Relaxed structures: LiF

One point defect at a time was put into LiF: Li vacancy; F vacancy; Li interstitial. The perfect cell has 32 atoms. Its lattice was held, and the atoms relaxed.

A neutral Li vacancy in LiF (Fm-3m), 32-atom cell, spin-polarized, relaxed in r2SCAN (VASP):
{"group": "Im-3m", "cell": {"a": 7.958}, "sites": [["F", "8c", 0.25, 0.25, 0.25], ["F", "12d", 0, 0.25, 0.5], ["F", "12e", 0, 0, 0.2601], ["Li", "6b", 0, 0, 0.5], ["Li", "24h", 0, 0.2458, 0.2458]]}

A neutral Li interstitial in LiF (Fm-3m), 32-atom cell, spin-polarized, relaxed in r2SCAN (VASP):
33
Lattice="3.979 -3.979 3.979 3.979 3.979 -3.979 3.979 3.979 3.979" pbc="T T T"
Li 4.02 2.073 -1.996
F 5.974 1.939 -1.888
Li 5.938 3.952 -1.942
F 3.919 1.932 -0.061
Li 4.006 -0.031 0.031
F 5.902 0.066 0.034
Li 5.853 2.097 0.042
Li 3.948 3.948 -0.027
F 5.923 4.05 -0.014
F 7.729 2.238 0.229
Li 7.639 0.45 0.319
Li 3.762 1.833 1.802
F 3.744 3.685 1.758
Li 6.184 4.324 1.774
F 6.098 -1.801 1.86
F 9.845 1.939 1.984
F 7.972 4.05 2.034
Li 9.9 3.952 2.02
Li 4.007 -2.01 2.08
F 3.985 -0.011 2.055
Li 5.894 0.051 2.064
F 7.924 0.066 2.056
F 5.886 2.026 2.072
Li 7.916 2.097 2.104
Li 4.905 3.225 3.052
Li 9.954 2.073 3.938
Li 5.878 -2.01 3.951
F 5.903 -0.011 3.973
Li 3.981 0.067 3.977
F 8.019 1.932 4.039
F 3.981 1.994 3.977
Li 6.156 1.833 4.196
F 6.2 3.685 4.214

A neutral Li interstitial in LiF (Fm-3m), 32-atom cell, spin-polarized, relaxed in PBEsol (Quantum ESPRESSO):
33
Lattice="4.0062 -4.0062 4.0062 4.0062 4.0062 -4.0062 4.0062 4.0062 4.0062" pbc="T T T"
Li 4.047 2.085 -2.007
Li 5.979 3.983 -1.958
F 6.012 1.955 -1.901
F 3.948 1.948 -0.061
Li 4.028 -0.021 0.023
F 5.936 0.067 0.04
Li 5.888 2.115 0.046
F 5.97 4.077 -0.021
F 7.783 2.247 0.23
Li 7.675 0.46 0.337
Li 3.783 1.841 1.815
F 3.776 3.719 1.774
Li 6.242 4.353 1.77
F 6.136 -1.825 1.876
F 9.914 1.955 2
Li 9.97 3.983 2.034
F 8.033 4.077 2.043
Li 4.033 -2.022 2.082
F 4.013 -0.012 2.065
Li 5.931 0.039 2.082
F 7.972 0.067 2.077
F 5.924 2.039 2.088
Li 7.966 2.115 2.124
Li 4.934 3.24 3.078
Li 5.931 -2.022 3.98
F 5.947 -0.012 3.999
Li 7.989 -0.021 3.984
Li 4.02 0.06 3.993
F 4.009 1.998 4.004
Li 10.02 2.085 3.965
F 8.074 1.948 4.065
Li 6.197 1.841 4.229
F 6.238 3.719 4.237
